Relaxed structures: PtAgZn6

In PtAgZn6, every Zn atom was replaced by Ga or In. Each began in the structure of PtAgZn6, and the atoms and the lattice relaxed within its symmetry.

PtAgZn6 (P-6m2), relaxed in r2SCAN (VASP):
{"group": "P-6m2", "cell": {"a": 5.47, "c": 4.43}, "sites": [["Ag", "1b", 0, 0, 0.5], ["Pt", "1e", "2/3", "1/3", 0], ["Zn", "3j", 0.1678, 0.3356, 0], ["Zn", "3k", 0.5002, 0.0004, 0.5]]}

PtAgZn6 (P-6m2), relaxed in MS0 (VASP):
{"group": "P-6m2", "cell": {"a": 5.427, "c": 4.411}, "sites": [["Ag", "1b", 0, 0, 0.5], ["Pt", "1e", "2/3", "1/3", 0], ["Zn", "3j", 0.1674, 0.3347, 0], ["Zn", "3k", 0.5019, 0.0038, 0.5]]}

PtAgZn6 (P-6m2), relaxed in HSE06 (our DFT code):
{"group": "P-6m2", "cell": {"a": 5.524, "c": 4.476}, "sites": [["Ag", "1b", 0, 0, 0.5], ["Pt", "1e", "2/3", "1/3", 0], ["Zn", "3j", 0.1673, 0.3346, 0], ["Zn", "3k", 0.502, 0.0039, 0.5]]}

PtAgZn6 (P-6m2), relaxed in HSE12s+SOC (our DFT code):
{"group": "P-6m2", "cell": {"a": 5.538, "c": 4.481}, "sites": [["Ag", "1b", 0, 0, 0.5], ["Pt", "1e", "2/3", "1/3", 0], ["Zn", "3j", 0.1672, 0.3344, 0], ["Zn", "3k", 0.5026, 0.0053, 0.5]]}

PtAgGa6 (P-6m2), unstable to distortion according to a learned potential, relaxed in r2SCAN (VASP) (doubtful: it relaxed to a cell whose proportions differ from the given one's by over 8%):
{"group": "P-6m2", "cell": {"a": 6.352, "c": 4.065}, "sites": [["Ag", "1b", 0, 0, 0.5], ["Ga", "3j", 0.172, 0.344, 0], ["Ga", "3k", 0.5128, 0.0257, 0.5], ["Pt", "1e", "2/3", "1/3", 0]]}

PtAgGa6 (P-6m2), unstable to distortion according to a learned potential, relaxed in HSE06 (our DFT code):
{"group": "P-6m2", "cell": {"a": 6.126, "c": 4.336}, "sites": [["Ag", "1b", 0, 0, 0.5], ["Ga", "3j", 0.1687, 0.3374, 0], ["Ga", "3k", 0.5095, 0.019, 0.5], ["Pt", "1e", "2/3", "1/3", 0]]}

PtAgGa6 (P-6m2), unstable to distortion according to a learned potential, relaxed in HSE12s+SOC (our DFT code):
{"group": "P-6m2", "cell": {"a": 6.123, "c": 4.334}, "sites": [["Ag", "1b", 0, 0, 0.5], ["Ga", "3j", 0.1694, 0.3388, 0], ["Ga", "3k", 0.5098, 0.0197, 0.5], ["Pt", "1e", "2/3", "1/3", 0]]}

PtAgIn6 (P-6m2), unstable to distortion according to a learned potential, relaxed in r2SCAN (VASP) (doubtful: it relaxed to a cell whose proportions differ from the given one's by over 8%):
{"group": "P-6m2", "cell": {"a": 7.279, "c": 4.24}, "sites": [["Ag", "1b", 0, 0, 0.5], ["In", "3j", 0.1603, 0.3206, 0], ["In", "3k", 0.5194, 0.0388, 0.5], ["Pt", "1e", "2/3", "1/3", 0]]}

PtAgIn6 (P-6m2), unstable to distortion according to a learned potential, relaxed in MS0 (VASP):
{"group": "P-6m2", "cell": {"a": 7.022, "c": 4.342}, "sites": [["Ag", "1b", 0, 0, 0.5], ["In", "3j", 0.1591, 0.3183, 0], ["In", "3k", 0.5175, 0.0349, 0.5], ["Pt", "1e", "2/3", "1/3", 0]]}

PtAgIn6 (P-6m2), unstable to distortion according to a learned potential, relaxed in HSE06 (our DFT code):
{"group": "P-6m2", "cell": {"a": 6.938, "c": 4.521}, "sites": [["Ag", "1b", 0, 0, 0.5], ["In", "3j", 0.1606, 0.3212, 0], ["In", "3k", 0.5165, 0.0329, 0.5], ["Pt", "1e", "2/3", "1/3", 0]]}

PtAgIn6 (P-6m2), unstable to distortion according to a learned potential, relaxed in HSE12s+SOC (our DFT code):
{"group": "P-6m2", "cell": {"a": 6.944, "c": 4.506}, "sites": [["Ag", "1b", 0, 0, 0.5], ["In", "3j", 0.1611, 0.3222, 0], ["In", "3k", 0.517, 0.0339, 0.5], ["Pt", "1e", "2/3", "1/3", 0]]}
